Relaxed structures: MgPd7As2Te2

In MgPd7As2Te2, one As atom in 4 was replaced by Si, P or Ge. All runs used one cell of 24 atoms, in which the atoms and the lattice relaxed.

MgPd7As2Te2 (I4/mmm), relaxed in r2SCAN:
{"group": "I4/mmm", "cell": {"a": 3.944, "c": 29.354}, "sites": [["As", "4e", 0, 0, 0.3826], ["Mg", "2a", 0, 0, 0], ["Pd", "2b", 0, 0, 0.5], ["Pd", "4e", 0, 0, 0.2993], ["Pd", "8g", 0, 0.5, 0.0687], ["Te", "4e", 0, 0, 0.2073]]}

MgPd7As2Te2 (I4/mmm), relaxed in PBEsol:
{"group": "I4/mmm", "cell": {"a": 3.906, "c": 29.209}, "sites": [["As", "4e", 0, 0, 0.3821], ["Mg", "2a", 0, 0, 0], ["Pd", "2b", 0, 0, 0.5], ["Pd", "4e", 0, 0, 0.2992], ["Pd", "8g", 0, 0.5, 0.0688], ["Te", "4e", 0, 0, 0.2075]]}

MgPd7As2Te2 (I4/mmm), relaxed in HSE06:
{"group": "I4/mmm", "cell": {"a": 3.932, "c": 29.285}, "sites": [["As", "4e", 0, 0, 0.3822], ["Mg", "2a", 0, 0, 0], ["Pd", "2b", 0, 0, 0.5], ["Pd", "4e", 0, 0, 0.2991], ["Pd", "8g", 0, 0.5, 0.0697], ["Te", "4e", 0, 0, 0.2078]]}

Si substituting for As in MgPd7As2Te2 (I4/mmm), 1 in 4, relaxed in r2SCAN:
24
Lattice="-3.9462 3.9462 0 -3.946 -3.946 0 1.973 1.973 14.5714" pbc="T T T"
Pd -1.973 1.973 -0.001
Pd -3.946 -1.972 1.992
Pd -5.919 0.001 1.992
Pd -1.974 0 1.992
Pd -3.947 1.973 1.992
As -1.973 -1.973 3.417
As -1.973 1.973 3.423
Pd -1.973 -1.973 5.861
Pd -1.973 1.973 5.863
Te -3.946 0 6.01
Te 0 0 6.087
Te -1.973 -1.973 8.562
Te -1.973 1.973 8.57
Pd -3.946 0 8.691
Pd 0 0 8.868
As -3.946 0 11.13
Si 0 0 11.204
Pd -1.957 0 12.535
Pd -3.946 1.989 12.535
Pd 0 1.957 12.535
Pd -1.989 3.946 12.535
Mg -1.973 -1.973 14.543
Pd 0 0 14.549
Mg -1.973 1.973 14.543

Si substituting for As in MgPd7As2Te2 (I4/mmm), 1 in 4, relaxed in PBEsol:
24
Lattice="-3.9066 3.9066 0 -3.9066 -3.9066 0 1.9533 1.9533 14.5135" pbc="T T T"
Pd -1.953 1.953 -0.001
Pd -3.906 -1.953 1.99
Pd -5.859 0.001 1.99
Pd -1.954 -0.001 1.99
Pd -3.907 1.953 1.99
As -1.953 -1.953 3.422
As -1.953 1.953 3.427
Pd -1.953 -1.953 5.844
Pd -1.953 1.953 5.847
Te -3.907 0 5.991
Te 0 0 6.071
Te -1.953 -1.953 8.523
Te -1.953 1.953 8.529
Pd -3.907 0 8.651
Pd 0 0 8.808
As -3.907 0 11.068
Si 0 0 11.137
Pd -1.94 0 12.483
Pd 0 1.94 12.483
Pd -3.906 1.966 12.483
Pd -1.966 3.906 12.483
Mg -1.953 -1.953 14.488
Pd 0 0 14.493
Mg -1.953 1.953 14.487

Si substituting for As in MgPd7As2Te2 (I4/mmm), 1 in 4, relaxed in HSE06:
24
Lattice="-3.937 3.937 0 -3.9369 -3.9369 0 1.9685 1.9685 14.5233" pbc="T T T"
Pd -1.969 1.969 -0.001
Pd -3.936 -1.968 2.013
Pd -5.905 0.001 2.013
Pd -1.969 0 2.013
Pd -3.937 1.968 2.013
As -1.968 -1.968 3.418
As -1.969 1.969 3.425
Pd -1.968 -1.968 5.854
Pd -1.969 1.969 5.858
Te -3.937 0 5.994
Te 0 0 6.082
Te -1.968 -1.968 8.527
Te -1.969 1.969 8.537
Pd -3.937 0 8.649
Pd 0 0 8.824
As -3.937 0 11.079
Si 0 0 11.155
Pd -1.953 0.001 12.466
Pd -3.936 1.984 12.466
Pd -0.001 1.953 12.466
Pd -1.984 3.936 12.466
Mg -1.968 -1.968 14.491
Pd 0 0 14.504
Mg -1.969 1.969 14.49

P substituting for As in MgPd7As2Te2 (I4/mmm), 1 in 4, relaxed in r2SCAN:
24
Lattice="-3.9407 3.9407 0 -3.9408 -3.9408 0 1.9704 1.9704 14.5509" pbc="T T T"
Pd -3.941 -1.971 1.989
Pd -5.911 -0.001 1.989
Pd -1.97 0.001 1.989
Pd -3.94 1.971 1.989
As -1.97 -1.97 3.42
As -1.97 1.97 3.423
Pd -1.97 -1.97 5.864
Pd -1.97 1.97 5.865
Te -3.941 0 5.985
Te 0 0 6.146
Te -1.97 -1.97 8.565
Te -1.97 1.97 8.566
Pd -3.941 0 8.669
Pd 0 0 8.898
As -3.941 0 11.092
P 0 0 11.229
Pd -1.955 0 12.488
Pd -3.941 1.986 12.488
Pd 0 1.955 12.488
Pd -1.986 3.941 12.488
Mg -1.97 -1.97 14.521
Pd -3.941 0 14.512
Pd 0 0 14.525
Mg -1.97 1.97 14.521

P substituting for As in MgPd7As2Te2 (I4/mmm), 1 in 4, relaxed in PBEsol:
24
Lattice="-3.9033 3.9033 0 -3.9034 -3.9034 0 1.9517 1.9517 14.4762" pbc="T T T"
Pd -3.904 -1.952 1.983
Pd -5.855 -0.001 1.983
Pd -1.952 0 1.983
Pd -3.903 1.952 1.983
As -1.952 -1.952 3.42
As -1.952 1.952 3.421
Pd -1.952 -1.952 5.841
Pd -1.952 1.952 5.842
Te -3.903 0 5.948
Te 0 0 6.131
Te -1.952 -1.952 8.518
Te -1.952 1.952 8.519
Pd -3.903 0 8.609
Pd 0 0 8.851
As -3.903 0 11.013
P 0 0 11.161
Pd -1.939 0 12.421
Pd 0 1.939 12.421
Pd -3.903 1.964 12.421
Pd -1.964 3.903 12.421
Mg -1.952 -1.952 14.446
Pd -3.903 0 14.44
Pd 0 0 14.449
Mg -1.952 1.952 14.446

P substituting for As in MgPd7As2Te2 (I4/mmm), 1 in 4, relaxed in HSE06:
24
Lattice="-3.9293 3.9293 0 -3.9294 -3.9294 0 1.9647 1.9647 14.5135" pbc="T T T"
Pd -3.93 -1.965 2.011
Pd -5.895 -0.001 2.011
Pd -1.964 0 2.011
Pd -3.929 1.965 2.011
As -1.965 -1.965 3.424
As -1.965 1.965 3.426
Pd -1.965 -1.965 5.859
Pd -1.965 1.965 5.86
Te -3.929 0 5.973
Te 0 0 6.155
Te -1.965 -1.965 8.532
Te -1.965 1.965 8.533
Pd -3.929 0 8.633
Pd 0 0 8.868
As -3.929 0 11.047
P 0 0 11.193
Pd -1.95 0 12.429
Pd 0 1.95 12.429
Pd -3.929 1.98 12.429
Pd -1.98 3.929 12.429
Mg -1.965 -1.965 14.484
Pd -3.929 0 14.475
Pd 0 0 14.485
Mg -1.965 1.965 14.484

Ge substituting for As in MgPd7As2Te2 (I4/mmm), 1 in 4, relaxed in r2SCAN:
24
Lattice="-3.9451 3.9451 0 -3.9454 -3.9454 0 1.9727 1.9727 14.6749" pbc="T T T"
Pd -1.973 -1.973 0.004
Pd -1.973 1.973 0.021
Pd -3.946 -1.972 2.016
Pd -5.917 -0.001 2.016
Pd -1.973 0 2.016
Pd -3.945 1.972 2.016
As -1.973 -1.973 3.44
As -1.973 1.973 3.446
Pd -1.973 -1.973 5.883
Pd -1.973 1.973 5.887
Te 0 0 6.049
Te -3.945 0 6.094
Te -1.973 -1.973 8.584
Te -1.973 1.973 8.593
Pd -3.945 0 8.793
Pd 0 0 8.774
As -3.945 0 11.247
Ge 0 0 11.195
Pd -1.964 0 12.671
Pd -3.945 1.981 12.671
Pd 0 1.964 12.671
Pd -1.981 3.945 12.671
Mg -1.973 -1.973 14.67
Mg -1.973 1.973 14.67

Ge substituting for As in MgPd7As2Te2 (I4/mmm), 1 in 4, relaxed in PBEsol:
24
Lattice="-3.9061 3.9061 0 -3.9063 -3.9063 0 1.9531 1.9531 14.619" pbc="T T T"
Pd -1.953 -1.953 0.005
Pd -1.953 1.953 0.02
Pd -3.906 -1.953 2.014
Pd -5.859 0 2.014
Pd -1.953 0 2.014
Pd -3.906 1.953 2.014
As -1.953 -1.953 3.445
As -1.953 1.953 3.451
Pd -1.953 -1.953 5.867
Pd -1.953 1.953 5.87
Te 0 0 6.028
Te -3.906 0 6.084
Te -1.953 -1.953 8.543
Te -1.953 1.953 8.551
Pd 0 0 8.72
Pd -3.906 0 8.758
Ge 0 0 11.128
As -3.906 0 11.189
Pd -1.946 0 12.62
Pd 0 1.946 12.62
Pd -3.906 1.96 12.62
Pd -1.96 3.906 12.62
Mg -1.953 1.953 14.617
Mg 1.953 1.953 14.618

Ge substituting for As in MgPd7As2Te2 (I4/mmm), 1 in 4, relaxed in HSE06:
24
Lattice="-3.9355 3.9355 0 -3.936 -3.936 0 1.968 1.968 14.6354" pbc="T T T"
Pd -1.968 -1.968 0.01
Pd -1.968 1.968 0.024
Pd -3.936 -1.968 2.038
Pd -5.903 -0.001 2.038
Pd -1.968 0 2.038
Pd -3.935 1.967 2.038
As -1.968 -1.968 3.443
As -1.968 1.968 3.449
Pd -1.968 -1.968 5.877
Pd -1.968 1.968 5.88
Te 0 0 6.028
Te -3.936 0 6.098
Te -1.968 -1.968 8.548
Te -1.968 1.968 8.557
Pd 0 0 8.724
Pd -3.936 0 8.766
Ge 0 0 11.143
As -3.936 0 11.211
Pd -1.96 0 12.614
Pd -3.935 1.976 12.614
Pd 0 1.96 12.614
Pd -1.976 3.935 12.614
Mg -1.968 -1.968 14.628
Mg -1.968 1.968 14.628
